Relaxed structures: Ta4IrCo

One point defect at a time was put into Ta4IrCo: Co vacancy; Ta vacancy; Co-on-Ir antisite. The perfect cell has 24 atoms. Its lattice was held, and the atoms relaxed.

Ta4IrCo (P4/mcc), relaxed in r2SCAN+rVV10:
{"group": "P4/mcc", "cell": {"a": 6.172, "c": 5.106}, "sites": [["Co", "2a", 0, 0, 0.25], ["Ir", "2c", 0.5, 0.5, 0.25], ["Ta", "8m", 0.1508, 0.3321, 0]]}

A neutral Co vacancy in Ta4IrCo (P4/mcc), 24-atom cell, relaxed in r2SCAN:
{"group": "I422", "cell": {"a": 8.753, "c": 10.241}, "sites": [["Co", "2b", 0, 0, 0.5], ["Co", "4e", 0, 0, 0.2576], ["Ir", "4c", 0, 0.5, 0], ["Ir", "4d", 0, 0.5, 0.25], ["Ta", "16k", 0.0842, 0.2355, 0.1265], ["Ta", "16k", 0.0953, 0.2441, 0.6221]]}

A neutral Co vacancy in Ta4IrCo (P4/mcc), 24-atom cell, relaxed in PBEsol:
{"group": "I422", "cell": {"a": 8.719, "c": 10.163}, "sites": [["Co", "2b", 0, 0, 0.5], ["Co", "4e", 0, 0, 0.2578], ["Ir", "4c", 0, 0.5, 0], ["Ir", "4d", 0, 0.5, 0.25], ["Ta", "16k", 0.0842, 0.2351, 0.1264], ["Ta", "16k", 0.0963, 0.2441, 0.6219]]}

A neutral Co vacancy in Ta4IrCo (P4/mcc), 24-atom cell, relaxed in r2SCAN+rVV10:
{"group": "I422", "cell": {"a": 8.729, "c": 10.212}, "sites": [["Co", "2b", 0, 0, 0.5], ["Co", "4e", 0, 0, 0.2576], ["Ir", "4c", 0, 0.5, 0], ["Ir", "4d", 0, 0.5, 0.25], ["Ta", "16k", 0.0843, 0.2354, 0.1264], ["Ta", "16k", 0.0954, 0.244, 0.6221]]}

A neutral Ta vacancy in Ta4IrCo (P4/mcc), 24-atom cell, relaxed in r2SCAN:
23
Lattice="6.1893 0 5.1205 0 6.1893 5.1205 -6.1893 0 5.1205" pbc="T T T"
Co -0.026 0.084 1.27
Ta 2.017 0.978 2.487
Ta -0.958 2.071 2.665
Ta -2.034 0.931 5.12
Ta 4.149 0.907 5.12
Ta 0.953 2.089 5.12
Ta -0.994 4.106 5.12
Ir -3.265 3.099 6.369
Ir 3.209 3.108 6.392
Ta -0.958 2.071 7.576
Ta 0.937 4.158 7.58
Ta -2.029 5.218 7.725
Ta 2.017 0.978 7.754
Co -0.026 0.084 8.971
Ir -2.981 3.108 8.969
Ir 2.924 3.099 8.993
Co -0.006 6.146 8.983
Ta -0.661 3.913 10.241
Ta -4.172 5.223 10.241
Ta 2.072 5.322 10.241
Co -0.006 6.146 11.499
Ta -2.029 5.218 12.757
Ta 0.937 4.158 12.902

A neutral Ta vacancy in Ta4IrCo (P4/mcc), 24-atom cell, relaxed in PBEsol:
23
Lattice="6.1656 0 5.0813 0 6.1656 5.0813 -6.1656 0 5.0813" pbc="T T T"
Co -0.024 0.078 1.259
Ta 2.018 0.966 2.463
Ta -0.951 2.062 2.643
Ta -2.034 0.919 5.081
Ta 4.123 0.901 5.081
Ta 0.949 2.081 5.081
Ta -0.992 4.093 5.081
Ir -3.243 3.089 6.321
Ir 3.184 3.09 6.345
Ta -0.951 2.062 7.52
Ta 0.927 4.147 7.522
Ta 2.018 0.966 7.7
Ta -2.03 5.207 7.668
Co -0.024 0.078 8.904
Ir -2.981 3.09 8.899
Ir 2.923 3.089 8.923
Co 0.001 6.129 8.912
Ta -0.661 3.891 10.163
Ta -4.142 5.211 10.163
Ta 2.066 5.309 10.163
Co 0.001 6.129 11.413
Ta -2.03 5.207 12.657
Ta 0.927 4.147 12.803

A neutral Ta vacancy in Ta4IrCo (P4/mcc), 24-atom cell, relaxed in r2SCAN+rVV10:
23
Lattice="6.172 0 5.1061 0 6.172 5.1061 -6.172 0 5.1061" pbc="T T T"
Co -0.024 0.088 1.264
Ta 2.012 0.974 2.485
Ta -0.955 2.067 2.659
Ta -2.027 0.928 5.106
Ta 4.136 0.908 5.106
Ta 0.949 2.085 5.106
Ta -0.995 4.095 5.106
Ir -3.261 3.087 6.35
Ir 3.2 3.104 6.374
Ta -0.955 2.067 7.553
Ta 0.931 4.147 7.557
Ta 2.012 0.974 7.727
Ta -2.024 5.204 7.702
Co -0.024 0.088 8.948
Ir -2.972 3.104 8.944
Ir 2.911 3.087 8.968
Co -0.009 6.127 8.958
Ta -0.638 3.879 10.212
Ta -4.164 5.212 10.212
Ta 2.067 5.311 10.212
Co -0.009 6.127 11.466
Ta -2.024 5.204 12.723
Ta 0.931 4.147 12.868

A neutral Co-on-Ir antisite in Ta4IrCo (P4/mcc), 24-atom cell, relaxed in r2SCAN:
{"group": "I422", "cell": {"a": 8.753, "c": 10.241}, "sites": [["Co", "2b", 0, 0, 0.5], ["Co", "4c", 0, 0.5, 0], ["Co", "4d", 0, 0.5, 0.25], ["Ir", "2a", 0, 0, 0], ["Ir", "4e", 0, 0, 0.2546], ["Ta", "16k", 0.0897, 0.2598, 0.8753], ["Ta", "16k", 0.0898, 0.2531, 0.378]]}

A neutral Co-on-Ir antisite in Ta4IrCo (P4/mcc), 24-atom cell, relaxed in PBEsol:
{"group": "I422", "cell": {"a": 8.719, "c": 10.163}, "sites": [["Co", "2b", 0, 0, 0.5], ["Co", "4c", 0, 0.5, 0], ["Co", "4d", 0, 0.5, 0.25], ["Ir", "2a", 0, 0, 0], ["Ir", "4e", 0, 0, 0.2547], ["Ta", "16k", 0.0901, 0.2536, 0.378], ["Ta", "16k", 0.0905, 0.2595, 0.8752]]}

A neutral Co-on-Ir antisite in Ta4IrCo (P4/mcc), 24-atom cell, relaxed in r2SCAN+rVV10:
{"group": "I422", "cell": {"a": 8.729, "c": 10.212}, "sites": [["Co", "2b", 0, 0, 0.5], ["Co", "4c", 0, 0.5, 0], ["Co", "4d", 0, 0.5, 0.25], ["Ir", "2a", 0, 0, 0], ["Ir", "4e", 0, 0, 0.2546], ["Ta", "16k", 0.0899, 0.2598, 0.8752], ["Ta", "16k", 0.0899, 0.2533, 0.378]]}
